Al4PAs2Sb (R3m)

The starting structure is that of AlAs (F-43m), with 1/4 of the As replaced by P and 1/4 of the As replaced by Sb in one ordered arrangement.

The geometry is from PBE (VASP, 520 eV cutoff) under symmetry constraints. Single-point runs followed with the hybrid HSE06+D3(BJ) (our DFT code). Values from PBEsol+D3(BJ)-ATM+SOC (our DFT code) and the machine-learned potential MACE-MPA-0 follow a separate relaxation.

Computing times, on virtual CPUs of a shared Intel Xeon (Granite Rapids) server
Method | k-points | One run
PBE (VASP) | 10×10×10 | not given
PBEsol+D3(BJ)-ATM+SOC (our DFT code) | 10×10×10 | 2.8 min on 4 CPUs
r2SCAN+D4 (our DFT code) | 10×10×10 | 4.5 min on 1 CPU
HSE06+D3(BJ) (our DFT code) | 6×6×6 | 2.5 min on 12 CPUs
MACE-MPA-0 | n/a | under 1 s on 1 CPU
One run is the wall time to compute the 8-atom cell from scratch, at fixed geometry with those k-points, plus any analysis of its bands, orbitals and charges, which differs between methods.

The formation energy's elemental references include orthorhombic P.

The crystal is trigonal (R3m). Its primitive cell in POSCAR format:
Al4PAs2Sb
1.0
-4.0978 0 0
2.0489 -3.5488 0
2.0489 1.1829 13.4275
Al P As Sb
4 1 2 1
Direct
0.9906 0.9953 0.9859
0.4938 0.2469 0.7406
0.0066 0.5033 0.5098
0.5101 0.755 0.2651
0.1252 0.5626 0.6879
0.6172 0.3086 0.9257
0.6331 0.8165 0.4496
0.1236 0.0618 0.1853

At 0 K, MACE-MPA-0 finds no imaginary vibration in a supercell of 32 atoms.

Band gap (eV): PBE gives 0.53, HSE06+D3(BJ) gives 1.08
Formation energy (eV/atom): PBE gives −0.397, PBEsol+D3(BJ)-ATM+SOC gives −0.286, MACE-MPA-0 gives −0.399
Volume per atom (Å³): PBE gives 24.41, PBEsol+D3(BJ)-ATM+SOC gives 23.11, MACE-MPA-0 gives 23.94
Bulk modulus (GPa): MACE-MPA-0 gives 75
Harmonic-mean electron mass (m_e): PBE gives 0.339
Harmonic-mean hole mass (m_e): PBE gives 0.26

In PBE the gap is indirect; the valence edge is mainly Sb p.